Relaxed structures from a DFT study of Si on Te's site in ZnTe (F-43m)

They can include metastable forms and reference structures, such as a clean host or a free molecule. Learned potentials proposed many of the starting structures, and made any amorphous part.

A periodic cell (SiTe26Zn27, charge -2), relaxed in r2SCAN+rVV10:
54
Lattice="9.1221 0 -9.1221 0 9.1221 -9.1221 9.1221 9.1221 0" pbc="T T T"
Zn 15.208 15.219 -18.201
Zn 11.991 11.996 -18.073
Zn 9.319 9.311 -18.049
Te 13.661 13.66 -16.767
Si 10.642 10.677 -16.716
Te 16.746 16.748 -16.744
Zn 11.974 9.305 -15.395
Zn 9.282 11.982 -15.376
Zn 9.106 6.122 -15.185
Zn 6.112 9.111 -15.19
Zn 15.155 12.172 -15.198
Zn 12.166 15.16 -15.204
Te 10.663 7.627 -13.704
Te 13.65 10.599 -13.721
Te 7.612 10.66 -13.695
Te 10.601 13.654 -13.716
Te 16.725 13.661 -13.687
Te 13.674 16.706 -13.694
Zn 12.124 6.099 -12.161
Zn 9.113 9.116 -12.191
Zn 15.208 9.192 -12.162
Zn 6.082 12.144 -12.159
Zn 12.17 12.174 -12.215
Zn 9.174 15.215 -12.166
Zn 15.205 15.197 -12.165
Zn 9.116 3.053 -12.114
Zn 3.058 9.111 -12.13
Te 13.695 7.602 -10.652
Te 10.641 10.641 -10.655
Te 10.681 4.542 -10.618
Te 7.608 7.588 -10.64
Te 16.762 10.601 -10.605
Te 4.547 10.662 -10.629
Te 7.601 13.697 -10.65
Te 13.68 13.662 -10.646
Te 10.623 16.746 -10.621
Zn 6.13 3.055 -9.132
Zn 9.121 6.047 -9.126
Zn 3.062 6.122 -9.14
Zn 6.055 9.115 -9.136
Zn 12.173 9.13 -9.126
Zn 9.121 12.177 -9.123
Te 7.627 4.54 -7.568
Te 4.544 7.626 -7.582
Te 10.644 7.592 -7.604
Te 7.591 10.639 -7.605
Te 13.699 10.644 -7.598
Te 10.645 13.702 -7.602
Zn 3.045 3.055 -6.077
Zn 6.086 6.097 -6.121
Zn 9.122 9.127 -6.074
Te 4.567 4.576 -4.556
Te 7.596 7.601 -4.551
Te 10.649 10.642 -4.546

A periodic cell (SiTe26Zn27), relaxed in r2SCAN+rVV10:
54
Lattice="9.1221 0 -9.1221 0 9.1221 -9.1221 9.1221 9.1221 0" pbc="T T T"
Zn 15.21 15.203 -18.228
Zn 9.285 9.244 -18.117
Si 10.648 10.519 -16.71
Te 13.658 13.664 -16.71
Te 16.746 16.725 -16.742
Zn 9.386 12.193 -15.426
Zn 12.027 9.254 -15.311
Zn 9.118 6.109 -15.186
Zn 6.134 9.144 -15.211
Zn 15.175 12.156 -15.172
Zn 12.195 15.24 -15.177
Te 7.703 10.683 -13.766
Te 10.669 7.596 -13.677
Te 13.672 10.586 -13.689
Te 10.675 13.681 -13.682
Te 16.715 13.683 -13.68
Te 13.708 16.771 -13.669
Zn 6.085 6.099 -12.158
Zn 12.171 6.089 -12.151
Zn 9.147 9.15 -12.186
Zn 6.095 12.151 -12.154
Zn 12.209 12.162 -12.172
Zn 9.132 15.201 -12.154
Zn 3.032 9.134 -12.127
Zn 15.214 9.148 -12.147
Zn 18.208 12.157 -12.141
Te 7.583 7.655 -10.659
Te 10.614 4.562 -10.634
Te 13.695 7.585 -10.631
Te 10.665 10.647 -10.64
Te 16.756 10.588 -10.612
Te 4.474 10.672 -10.552
Te 7.608 13.653 -10.63
Te 13.704 13.683 -10.633
Te 10.634 16.709 -10.631
Zn 6.124 3.039 -9.139
Zn 3.065 6.107 -9.117
Zn 9.097 6.13 -9.142
Zn 6.05 9.148 -9.096
Zn 12.179 9.134 -9.11
Zn 9.147 12.164 -9.097
Zn 11.924 3.059 -8.921
Te 7.632 4.559 -7.608
Te 4.564 7.603 -7.568
Te 10.647 7.603 -7.597
Te 7.599 10.645 -7.584
Te 13.705 10.65 -7.6
Te 10.654 13.693 -7.589
Zn 3.043 3.043 -6.078
Zn 6.093 6.088 -6.073
Zn 9.128 9.13 -6.068
Te 4.575 4.535 -4.547
Te 7.609 7.586 -4.546
Te 10.639 10.647 -4.545

A periodic cell (SiTe26Zn27, atomic moments summing to 1.1 μB), relaxed in r2SCAN+rVV10:
54
Lattice="9.1221 0 -9.1221 0 9.1221 -9.1221 9.1221 9.1221 0" pbc="T T T"
Zn 15.209 15.213 -18.229
Zn 12.078 12.038 -18.141
Te 16.748 16.758 -16.757
Si 10.625 10.6 -16.743
Te 13.661 13.641 -16.737
Zn 12.074 9.359 -15.28
Zn 9.237 12.036 -15.28
Zn 9.123 6.127 -15.21
Zn 15.205 12.177 -15.193
Zn 12.166 15.186 -15.205
Zn 15.209 18.232 -15.215
Te 10.666 7.642 -13.712
Te 7.611 10.622 -13.692
Te 13.701 10.638 -13.667
Te 10.636 13.645 -13.704
Te 16.736 13.697 -13.692
Te 13.681 16.71 -13.689
Zn 9.113 3.051 -12.158
Zn 6.083 6.083 -12.164
Zn 12.15 6.093 -12.167
Zn 9.128 9.111 -12.159
Zn 12.177 12.176 -12.16
Zn 9.14 15.211 -12.161
Zn 12.155 18.229 -12.162
Te 16.709 10.631 -10.66
Te 10.657 4.516 -10.616
Te 7.606 7.583 -10.635
Te 13.677 7.586 -10.639
Te 4.552 10.622 -10.636
Te 10.644 10.638 -10.646
Te 7.606 13.678 -10.639
Te 13.679 13.697 -10.63
Te 10.613 16.755 -10.624
Zn 6.091 3.05 -9.132
Zn 3.037 6.127 -9.123
Zn 9.127 6.061 -9.118
Zn 6.082 9.112 -9.115
Zn 12.162 9.13 -9.118
Zn 9.132 12.165 -9.114
Zn 9.216 0.213 -9.043
Te 7.635 4.513 -7.586
Te 4.529 7.645 -7.579
Te 10.644 7.588 -7.602
Te 7.6 10.639 -7.603
Te 13.687 10.639 -7.604
Te 10.642 13.696 -7.603
Zn 6.078 6.094 -6.096
Zn 9.128 9.131 -6.086
Zn 12.154 12.162 -6.092
Te 4.554 4.555 -4.57
Te 7.608 7.587 -4.571
Te 10.642 10.638 -4.559
Zn 6.083 3.067 -3.04
Zn 6.084 9.109 -3.041

A periodic cell (SiTe26Zn27), relaxed in r2SCAN+rVV10:
54
Lattice="9.1221 0 -9.1221 0 9.1221 -9.1221 9.1221 9.1221 0" pbc="T T T"
Zn 9.262 9.224 -18.186
Zn 15.218 15.22 -18.238
Te 13.683 13.671 -16.671
Te 16.752 16.738 -16.737
Si 10.433 10.427 -16.551
Zn 12.041 9.216 -15.359
Zn 9.115 6.088 -15.196
Zn 6.11 9.135 -15.211
Te 10.662 7.598 -13.699
Te 13.639 10.577 -13.712
Te 7.673 10.666 -13.75
Te 10.621 13.677 -13.692
Te 16.711 13.665 -13.691
Te 13.704 16.729 -13.694
Zn 9.133 9.122 -12.186
Zn 15.18 9.126 -12.18
Zn 6.109 12.149 -12.182
Zn 12.167 12.153 -12.205
Zn 15.192 15.188 -12.16
Te 10.571 4.541 -10.655
Te 7.598 7.602 -10.668
Te 10.645 10.638 -10.655
Te 13.675 13.656 -10.659
Te 10.616 16.7 -10.653
Te 13.672 7.582 -10.634
Te 4.546 10.575 -10.64
Te 16.71 10.578 -10.64
Te 7.592 13.66 -10.635
Zn 9.083 6.102 -9.098
Zn 6.09 9.079 -9.082
Zn 12.167 9.138 -9.122
Zn 9.136 12.161 -9.118
Zn 15.228 12.16 -9.149
Zn 12.172 15.209 -9.147
Te 7.59 4.557 -7.6
Te 4.542 7.586 -7.591
Te 10.643 7.599 -7.61
Te 7.604 10.627 -7.603
Te 13.696 10.643 -7.608
Te 10.644 13.687 -7.606
Zn 9.309 3.04 -6.29
Zn 6.066 6.076 -6.084
Zn 9.111 9.104 -6.077
Zn 12.161 12.162 -6.095
Zn 12.135 6.102 -6.05
Zn 6.071 12.104 -6.045
Te 7.583 7.582 -4.562
Te 10.635 10.629 -4.575
Te 4.554 4.533 -4.549
Zn 9.109 6.073 -3.051
Zn 12.12 9.08 -3.064
Zn 9.067 12.104 -3.053
Zn 3.039 6.081 -3.041
Zn 3.196 3.225 -0.172

A periodic cell (SiTe63Zn64, charge -2), relaxed in r2SCAN+rVV10:
128
Lattice="-12.1628 0 12.1628 0 12.1628 12.1628 -12.1628 12.1628 0" pbc="T T T"
Zn -6.068 3.033 3.034
Zn -9.13 6.095 3.034
Zn -15.163 12.15 3.049
Zn -12.175 9.163 3.051
Te -10.622 10.659 4.541
Te -13.671 13.699 4.548
Te -4.56 4.558 4.56
Te -7.604 7.604 4.559
Zn -12.171 12.153 6.041
Zn -9.13 3.033 6.097
Zn -12.173 6.084 6.092
Zn -6.088 6.08 6.076
Zn -15.206 9.118 6.086
Zn -9.153 9.142 6.063
Zn -18.239 12.153 6.087
Zn -15.188 15.179 6.064
Te -7.604 4.558 7.605
Te -10.643 7.6 7.605
Te -4.561 7.602 7.603
Te -13.684 10.636 7.603
Te -7.604 10.644 7.598
Te -16.724 13.68 7.603
Te -10.642 13.68 7.585
Te -13.68 16.72 7.6
Zn -15.201 6.078 9.124
Zn -9.152 6.063 9.141
Zn -18.24 9.118 9.12
Zn -12.173 9.115 9.122
Zn -6.087 9.131 9.128
Zn -15.207 12.154 9.118
Zn -9.129 12.171 9.11
Zn -18.263 15.178 9.14
Zn -12.154 15.196 9.109
Zn -15.199 18.241 9.127
Zn -12.169 3.043 9.176
Zn -21.277 12.151 9.166
Te -13.678 7.59 10.648
Te -7.604 7.597 10.646
Te -16.723 10.637 10.641
Te -10.641 10.638 10.643
Te -4.558 10.644 10.646
Te -13.684 13.682 10.642
Te -7.601 13.679 10.643
Te -16.725 16.72 10.646
Te -10.644 16.721 10.642
Te -13.681 19.764 10.645
Te -10.613 4.537 10.665
Te -19.779 13.7 10.658
Zn -15.153 3.045 12.155
Zn -12.165 6.03 12.162
Zn -18.235 6.084 12.153
Zn -15.204 9.115 12.153
Zn -9.129 9.109 12.171
Zn -21.275 9.163 12.151
Zn -18.285 12.154 12.155
Zn -12.166 12.159 12.159
Zn -6.066 12.172 12.173
Zn -15.216 15.196 12.172
Zn -9.118 15.207 12.159
Zn -18.261 18.229 12.192
Zn -12.154 18.259 12.172
Zn -15.187 21.303 12.191
Zn -21.467 15.014 12.342
Zn -24.135 12.342 12.354
Te -13.663 4.537 13.713
Te -16.722 7.599 13.683
Te -10.642 7.582 13.684
Te -13.682 10.638 13.685
Te -7.602 10.639 13.683
Te -19.783 10.659 13.704
Si -22.806 13.689 13.682
Te -16.741 13.68 13.684
Te -10.643 13.681 13.683
Te -4.542 13.681 13.684
Te -19.787 16.7 13.652
Te -13.684 16.722 13.682
Te -7.598 16.723 13.685
Te -16.725 19.762 13.686
Te -10.642 19.779 13.684
Te -13.665 22.82 13.661
Zn -21.477 12.34 15.01
Zn -24.152 15.01 15.02
Zn -15.186 6.063 15.175
Zn -18.263 9.142 15.173
Zn -12.154 9.109 15.197
Zn -15.216 12.171 15.197
Zn -9.119 12.159 15.207
Zn -18.299 15.204 15.207
Zn -12.167 15.207 15.208
Zn -21.285 18.189 15.206
Zn -15.212 18.244 15.212
Zn -18.246 21.276 15.212
Te -13.68 7.597 16.722
Te -16.727 10.644 16.722
Te -10.643 10.639 16.725
Te -19.792 13.646 16.697
Te -13.683 13.679 16.726
Te -7.6 13.681 16.727
Te -22.838 16.698 16.702
Te -16.73 16.712 16.719
Te -10.641 16.723 16.728
Te -19.77 19.751 16.72
Te -13.687 19.76 16.728
Te -16.725 22.798 16.726
Zn -15.198 9.131 18.239
Zn -18.263 12.198 18.226
Zn -21.283 15.204 18.188
Zn -15.209 15.211 18.248
Zn -24.296 18.228 18.226
Zn -18.248 18.235 18.241
Zn -21.277 21.277 18.244
Zn -12.153 12.172 18.26
Te -13.68 10.644 19.768
Te -16.723 13.681 19.766
Te -10.641 13.681 19.786
Te -19.77 16.712 19.758
Te -13.68 16.713 19.772
Te -22.803 19.762 19.764
Te -16.725 19.753 19.764
Te -19.763 22.798 19.765
Zn -15.185 12.195 21.304
Zn -18.242 15.21 21.279
Zn -21.277 18.244 21.277
Zn -24.298 21.303 21.302
Te -13.657 13.647 22.833
Te -16.719 16.716 22.807
Te -19.762 19.76 22.802
Te -22.828 22.82 22.825

A periodic cell (SiTe63Zn64), relaxed in r2SCAN+rVV10:
128
Lattice="-12.1628 0 12.1628 0 12.1628 12.1628 -12.1628 12.1628 0" pbc="T T T"
Zn -9.125 6.087 3.037
Zn -12.165 9.144 3.035
Zn -6.093 9.125 3.035
Zn -15.154 12.174 3.007
Te -13.551 13.712 4.425
Te -4.549 4.539 4.549
Te -10.621 10.631 4.549
Te -7.595 7.586 4.566
Zn -12.14 12.175 6.034
Zn -15.144 15.178 6.022
Zn -6.08 6.063 6.081
Zn -15.199 9.134 6.07
Zn -9.124 9.12 6.074
Zn -3.041 9.119 6.08
Zn -6.082 12.161 6.081
Te -7.614 4.539 7.609
Te -10.648 7.596 7.603
Te -4.563 7.585 7.599
Te -7.6 10.628 7.6
Te -13.681 10.669 7.575
Te -16.724 13.683 7.597
Te -10.634 13.681 7.592
Te -13.673 16.704 7.589
Zn -9.134 6.076 9.127
Zn -18.252 9.131 9.124
Zn -12.165 9.146 9.104
Zn -6.082 9.118 9.121
Zn -15.199 12.168 9.124
Zn -9.117 12.166 9.114
Zn -12.145 15.201 9.12
Zn -15.21 18.225 9.116
Zn -12.167 21.277 9.121
Zn -9.149 0.002 9.152
Zn -18.303 15.175 9.174
Te -10.681 4.556 10.641
Te -13.7 7.634 10.625
Te -7.61 7.593 10.643
Te -10.641 10.645 10.639
Te -4.56 10.63 10.637
Te -16.749 10.668 10.642
Te -13.678 13.686 10.646
Te -7.598 13.681 10.638
Te -10.638 16.726 10.645
Te -13.692 19.743 10.633
Te -16.739 16.7 10.651
Te -19.901 13.704 10.765
Zn -12.188 6.115 12.139
Zn -6.102 6.072 12.168
Zn -21.284 9.143 12.161
Zn -15.22 9.145 12.159
Zn -9.125 9.129 12.164
Zn -18.295 12.17 12.187
Zn -12.161 12.165 12.163
Zn -6.071 12.167 12.156
Zn -15.203 15.201 12.178
Zn -9.119 15.204 12.157
Zn -12.156 18.252 12.166
Zn -15.196 21.285 12.16
Zn -24.17 12.283 12.266
Zn -9.392 3.065 12.381
Te -13.658 22.806 13.646
Te -13.658 4.548 13.66
Te -16.719 7.596 13.68
Te -10.644 7.605 13.68
Te -19.793 10.645 13.712
Te -13.685 10.645 13.684
Te -7.598 10.646 13.679
Si -22.811 13.538 13.685
Te -16.734 13.681 13.687
Te -10.642 13.685 13.682
Te -4.551 13.684 13.672
Te -19.794 16.703 13.7
Te -13.679 16.727 13.686
Te -7.604 16.726 13.676
Te -16.731 19.754 13.683
Te -10.64 19.76 13.683
Zn -11.886 3.071 14.954
Zn -21.433 12.291 15.092
Zn -15.189 6.073 15.192
Zn -9.104 6.11 15.216
Zn -12.16 9.127 15.2
Zn -6.067 9.144 15.2
Zn -15.212 12.165 15.206
Zn -9.126 12.162 15.199
Zn -18.273 15.185 15.228
Zn -12.168 15.204 15.205
Zn -6.081 15.2 15.185
Zn -15.209 18.24 15.207
Te -13.679 7.594 16.719
Te -16.726 10.628 16.725
Te -10.645 10.644 16.725
Te -19.773 13.632 16.715
Te -13.688 13.681 16.725
Te -7.609 13.685 16.715
Te -22.774 16.721 16.714
Te -16.735 16.72 16.723
Te -10.649 16.726 16.72
Te -19.75 19.792 16.729
Te -13.682 19.764 16.717
Te -16.699 22.832 16.71
Zn -12.153 6.078 18.231
Zn -12.171 12.163 18.247
Zn -6.085 12.169 18.231
Zn -21.25 15.188 18.223
Zn -15.215 15.203 18.242
Zn -9.14 15.199 18.241
Zn -12.171 18.245 18.243
Zn -18.242 18.253 18.244
Zn -9.123 9.138 18.251
Te -13.687 10.629 19.764
Te -16.724 13.674 19.763
Te -10.652 13.68 19.766
Te -19.76 16.722 19.761
Te -13.693 16.72 19.761
Te -22.802 19.756 19.759
Te -16.723 19.778 19.761
Te -19.767 22.825 19.775
Zn -15.202 12.164 21.284
Zn -18.239 15.204 21.279
Zn -12.204 15.184 21.293
Zn -21.279 18.243 21.281
Zn -15.208 18.251 21.279
Te -13.671 13.631 22.811
Te -16.718 16.72 22.801
Te -19.767 19.762 22.807
Te -22.829 22.788 22.805
Zn -15.174 15.189 24.293
Zn -18.239 18.244 24.318

A periodic cell (SiTe63Zn64, charge -1, atomic moments summing to 0.6 μB), relaxed in r2SCAN+rVV10:
128
Lattice="-12.1628 0 12.1628 0 12.1628 12.1628 -12.1628 12.1628 0" pbc="T T T"
Zn -12.174 9.154 3.043
Zn -15.155 12.16 3.03
Te -13.595 13.718 4.469
Te -4.554 4.549 4.559
Te -7.6 7.589 4.562
Te -10.622 10.642 4.55
Zn -12.159 12.166 6.033
Zn -15.161 15.178 6.037
Zn -6.082 6.07 6.079
Zn -15.204 9.129 6.081
Zn -9.134 9.126 6.068
Zn -18.24 12.162 6.081
Te -7.602 4.55 7.607
Te -10.644 7.598 7.603
Te -4.562 7.594 7.601
Te -7.604 10.638 7.601
Te -13.682 10.659 7.588
Te -16.725 13.69 7.601
Te -10.644 13.683 7.587
Te -13.683 16.713 7.595
Zn -9.132 6.072 9.127
Zn -18.244 9.128 9.122
Zn -12.17 9.132 9.109
Zn -6.085 9.123 9.123
Zn -15.211 12.16 9.118
Zn -9.128 12.171 9.111
Zn -12.157 15.198 9.113
Zn -15.207 18.234 9.121
Zn -12.157 21.288 9.129
Zn -21.29 12.157 9.164
Zn -18.289 15.178 9.165
Te -10.652 4.561 10.649
Te -13.697 7.62 10.632
Te -7.606 7.595 10.644
Te -10.643 10.643 10.64
Te -4.562 10.638 10.642
Te -16.744 10.66 10.647
Te -13.688 13.682 10.639
Te -7.602 13.681 10.642
Te -16.733 16.713 10.645
Te -10.647 16.722 10.641
Te -13.688 19.752 10.639
Te -19.858 13.716 10.729
Zn -15.169 3.032 12.144
Zn -12.185 6.086 12.142
Zn -18.241 6.084 12.156
Zn -15.22 9.133 12.156
Zn -9.129 9.119 12.166
Zn -21.28 9.153 12.156
Zn -18.3 12.165 12.173
Zn -12.168 12.165 12.158
Zn -6.069 12.172 12.166
Zn -15.214 15.197 12.169
Zn -9.121 15.208 12.159
Zn -18.262 18.23 12.173
Zn -12.156 18.256 12.171
Zn -15.193 21.291 12.172
Zn -24.161 12.296 12.295
Zn -9.368 3.005 12.374
Te -13.665 22.812 13.649
Te -13.661 4.55 13.679
Te -16.722 7.598 13.683
Te -10.644 7.59 13.682
Te -13.687 10.643 13.682
Te -7.601 10.643 13.68
Te -19.789 10.65 13.714
Si -22.806 13.588 13.681
Te -16.74 13.683 13.682
Te -10.644 13.682 13.682
Te -4.547 13.683 13.684
Te -19.791 16.711 13.684
Te -13.686 16.721 13.679
Te -7.599 16.722 13.684
Te -16.728 19.759 13.681
Te -10.643 19.776 13.683
Zn -24.084 15.166 14.981
Zn -21.447 12.301 15.069
Zn -15.193 6.066 15.189
Zn -18.261 9.129 15.19
Zn -12.16 9.119 15.197
Zn -6.071 9.132 15.205
Zn -15.217 12.171 15.197
Zn -9.121 12.164 15.205
Zn -18.282 15.196 15.218
Zn -12.167 15.208 15.204
Zn -6.073 15.198 15.195
Zn -21.272 18.246 15.216
Zn -15.208 18.244 15.206
Zn -9.13 18.253 15.196
Te -13.682 7.595 16.718
Te -16.725 10.638 16.721
Te -10.646 10.643 16.724
Te -19.783 13.645 16.708
Te -13.685 13.681 16.723
Te -7.6 13.683 16.726
Te -22.801 16.721 16.713
Te -16.73 16.72 16.72
Te -10.642 16.722 16.726
Te -19.757 19.78 16.729
Te -13.688 19.766 16.724
Te -16.71 22.818 16.719
Zn -15.204 9.122 18.24
Zn -18.256 12.176 18.233
Zn -21.265 15.197 18.214
Zn -15.211 15.207 18.244
Zn -24.318 18.235 18.233
Zn -18.245 18.246 18.242
Zn -12.171 18.248 18.245
Zn -9.121 9.13 18.251
Zn -12.16 12.172 18.256
Zn -9.131 15.199 18.252
Te -13.685 10.637 19.762
Te -16.725 13.678 19.764
Te -10.641 13.682 19.779
Te -19.765 16.721 19.763
Te -13.685 16.721 19.764
Te -22.806 19.759 19.761
Te -16.726 19.767 19.762
Te -19.764 22.815 19.771
Zn -15.194 12.176 21.294
Zn -18.242 15.207 21.281
Zn -12.186 15.196 21.313
Zn -21.282 18.245 21.283
Zn -15.208 18.246 21.281
Te -13.665 13.643 22.821
Te -16.72 16.72 22.807
Te -19.763 19.766 22.803
Te -22.83 22.8 22.811

A periodic cell (SiTe63Zn64), relaxed in r2SCAN+rVV10:
128
Lattice="-12.1628 0 12.1628 0 12.1628 12.1628 -12.1628 12.1628 0" pbc="T T T"
Zn -9.121 6.083 3.036
Zn -3.044 6.08 3.039
Zn -12.158 9.131 3.04
Zn -6.089 9.115 3.042
Zn -15.165 12.176 3.032
Te -10.623 10.647 4.538
Te -13.603 13.708 4.49
Te -4.559 4.549 4.564
Te -7.598 7.583 4.57
Zn -15.164 15.19 6.049
Zn -6.086 6.062 6.092
Zn -0.001 6.083 6.084
Zn -15.198 9.123 6.079
Zn -9.12 9.123 6.073
Zn -3.049 9.112 6.086
Zn -12.148 12.166 6.054
Zn -6.093 12.153 6.079
Te -7.617 4.533 7.617
Te -10.649 7.594 7.603
Te -4.567 7.583 7.61
Te -13.675 10.649 7.586
Te -7.601 10.624 7.612
Te -16.715 13.67 7.596
Te -10.64 13.68 7.601
Te -13.683 16.718 7.608
Zn -9.14 6.065 9.13
Zn -12.164 9.132 9.118
Zn -6.088 9.105 9.134
Zn -15.191 12.157 9.125
Zn -9.118 12.168 9.119
Zn -3.053 12.153 9.12
Zn -18.259 15.179 9.137
Zn -12.151 15.204 9.122
Zn -15.211 18.232 9.133
Zn -12.168 21.275 9.12
Te -13.682 7.604 10.632
Te -16.725 10.64 10.637
Te -10.642 10.645 10.641
Te -4.566 10.624 10.649
Te -13.675 13.68 10.644
Te -7.597 13.681 10.644
Te -10.637 16.724 10.645
Te -13.685 19.751 10.644
Te -10.719 4.539 10.65
Te -7.619 7.575 10.661
Te -19.793 13.609 10.677
Te -16.737 16.697 10.661
Zn -8.964 3.228 11.997
Zn -15.181 3.035 12.146
Zn -18.24 6.078 12.16
Zn -12.207 6.104 12.2
Zn -21.278 9.128 12.154
Zn -15.207 9.12 12.163
Zn -9.122 9.134 12.167
Zn -18.23 12.113 12.218
Zn -12.162 12.161 12.168
Zn -6.069 12.172 12.166
Zn -24.178 12.286 12.224
Zn -15.191 15.197 12.174
Zn -9.119 15.204 12.159
Zn -18.247 18.235 12.183
Zn -12.152 18.249 12.168
Zn -15.182 21.295 12.17
Te -13.69 4.555 13.693
Te -16.725 7.599 13.683
Te -10.637 7.601 13.678
Te -19.78 10.627 13.707
Te -13.686 10.636 13.687
Te -7.597 10.648 13.684
Te -16.717 13.674 13.686
Te -10.64 13.682 13.684
Te -4.549 13.683 13.683
Te -13.675 16.723 13.686
Te -7.601 16.722 13.68
Te -16.72 19.763 13.695
Te -10.637 19.759 13.683
Te -13.644 22.825 13.664
Te -19.774 16.699 13.754
Si -23.01 13.466 13.874
Zn -24.127 15.197 15.007
Zn -21.384 12.275 15.063
Zn -9.155 6.105 15.248
Zn -12.165 9.119 15.208
Zn -6.074 9.139 15.208
Zn -15.206 12.151 15.216
Zn -9.125 12.161 15.204
Zn -12.165 15.198 15.206
Zn -6.076 15.203 15.193
Zn -15.199 18.236 15.21
Zn -18.236 15.143 15.256
Te -13.687 7.596 16.726
Te -16.729 10.627 16.729
Te -10.645 10.636 16.728
Te -19.784 13.633 16.719
Te -13.685 13.675 16.729
Te -7.6 13.68 16.717
Te -22.814 16.722 16.731
Te -16.725 16.718 16.729
Te -10.645 16.722 16.719
Te -19.751 19.768 16.726
Te -13.677 19.763 16.72
Te -16.698 22.816 16.715
Zn -12.175 12.148 18.248
Zn -6.078 12.159 18.232
Zn -21.275 15.193 18.219
Zn -9.13 15.197 18.234
Zn -12.168 18.237 18.243
Zn -21.285 21.284 18.247
Zn -15.213 15.19 18.251
Zn -18.244 18.239 18.253
Te -13.694 10.626 19.767
Te -16.735 13.665 19.762
Te -10.645 13.673 19.757
Te -19.766 16.711 19.759
Te -13.688 16.717 19.765
Te -22.803 19.76 19.764
Te -16.72 19.765 19.764
Te -19.757 22.806 19.766
Zn -9.17 12.118 21.273
Zn -12.216 15.142 21.273
Zn -18.243 15.201 21.28
Zn -21.281 18.238 21.278
Zn -15.21 18.241 21.287
Zn -18.247 21.276 21.288
Te -13.69 13.634 22.812
Te -16.724 16.715 22.805
Te -19.766 19.753 22.805
Te -22.827 22.786 22.809

A periodic cell (SiTe26Zn27), relaxed in r2SCAN+rVV10:
54
Lattice="9.1221 0 -9.1221 0 9.1221 -9.1221 9.1221 9.1221 0" pbc="T T T"
Zn 9.753 9.746 -18.194
Te 12.921 12.92 -16.68
Te 17.119 17.11 -16.717
Si 10.994 10.988 -16.303
Zn 9.157 6.135 -15.211
Zn 12.166 9.219 -15.239
Zn 14.997 12.004 -15.236
Zn 9.254 12.161 -15.213
Te 16.584 13.674 -13.907
Te 13.688 16.578 -13.932
Te 10.686 7.631 -13.664
Te 7.619 10.7 -13.654
Te 13.693 10.547 -13.501
Te 10.553 13.709 -13.482
Zn 15.167 15.179 -12.258
Zn 9.113 9.128 -12.164
Zn 12.157 12.155 -12.085
Zn 15.273 9.108 -12.035
Zn 9.093 15.288 -12.009
Te 10.506 4.518 -10.791
Te 4.519 10.498 -10.803
Te 7.562 7.556 -10.719
Te 13.676 7.576 -10.559
Te 10.617 10.618 -10.587
Te 16.836 10.675 -10.608
Te 13.711 13.693 -10.633
Te 10.708 16.83 -10.615
Te 7.571 13.684 -10.533
Zn 9.057 6.042 -9.167
Zn 6.043 9.068 -9.176
Zn 6.145 3.079 -9.127
Zn 3.083 6.127 -9.132
Zn 12.155 9.138 -9.05
Zn 9.135 12.153 -9.039
Te 10.602 7.534 -7.642
Te 4.577 7.607 -7.564
Te 7.53 10.599 -7.635
Te 13.719 10.665 -7.611
Te 10.668 13.715 -7.604
Te 7.631 4.554 -7.546
Zn 6.148 0.056 -6.094
Zn 11.982 5.878 -6.118
Zn 6.104 6.096 -6.064
Zn 9.083 9.088 -6.126
Zn 12.167 12.164 -6.098
Te 4.558 4.564 -4.567
Te 10.618 10.61 -4.642
Te 7.605 7.601 -4.511
Zn 12.187 8.976 -3.269
Zn 8.982 12.177 -3.245
Zn 6.045 3.073 -3.021
Zn 3.05 6.06 -3.033
Zn 2.513 2.511 -0.44
Zn 6.627 6.649 -0.211

A periodic cell (SiTe26Zn27), relaxed in HSE06:
54
Lattice="9.1221 0 -9.1221 0 9.1221 -9.1221 9.1221 9.1221 0" pbc="T T T"
Zn 9.247 9.197 -18.165
Te 16.743 16.71 -16.75
Si 10.644 10.422 -16.71
Te 13.668 13.689 -16.679
Zn 12.059 9.198 -15.273
Zn 9.123 6.096 -15.191
Zn 6.144 9.144 -15.227
Zn 15.184 12.148 -15.163
Zn 12.212 15.279 -15.16
Te 7.759 10.696 -13.822
Te 10.673 7.573 -13.666
Te 13.674 10.587 -13.685
Te 10.703 13.704 -13.677
Te 16.719 13.685 -13.68
Te 13.729 16.807 -13.65
Zn 6.088 6.098 -12.156
Zn 9.157 9.144 -12.196
Zn 15.212 9.13 -12.153
Zn 6.095 12.146 -12.153
Zn 12.213 12.153 -12.166
Zn 9.115 15.194 -12.158
Zn 3.023 9.137 -12.115
Zn 18.209 12.151 -12.147
Te 7.567 7.689 -10.667
Te 10.591 4.583 -10.636
Te 13.695 7.587 -10.631
Te 10.662 10.646 -10.646
Te 16.746 10.59 -10.625
Te 7.604 13.643 -10.635
Te 13.702 13.686 -10.632
Te 10.629 16.694 -10.64
Te 4.42 10.692 -10.494
Zn 9.085 6.164 -9.152
Zn 6.117 3.029 -9.145
Zn 3.06 6.096 -9.114
Zn 6.038 9.144 -9.08
Zn 12.176 9.13 -9.114
Zn 9.144 12.153 -9.099
Zn 6.087 15.196 -9.119
Zn 11.896 3.166 -8.881
Te 7.628 4.574 -7.635
Te 4.564 7.585 -7.559
Te 10.649 7.605 -7.595
Te 7.595 10.644 -7.583
Te 13.706 10.646 -7.603
Te 10.651 13.686 -7.593
Zn 9.418 3.168 -6.329
Zn 6.096 6.074 -6.058
Zn 9.126 9.128 -6.069
Zn 12.161 12.153 -6.083
Te 7.608 7.587 -4.551
Te 4.576 4.518 -4.546
Te 10.64 10.644 -4.542
Zn 3.07 6.074 -3.024
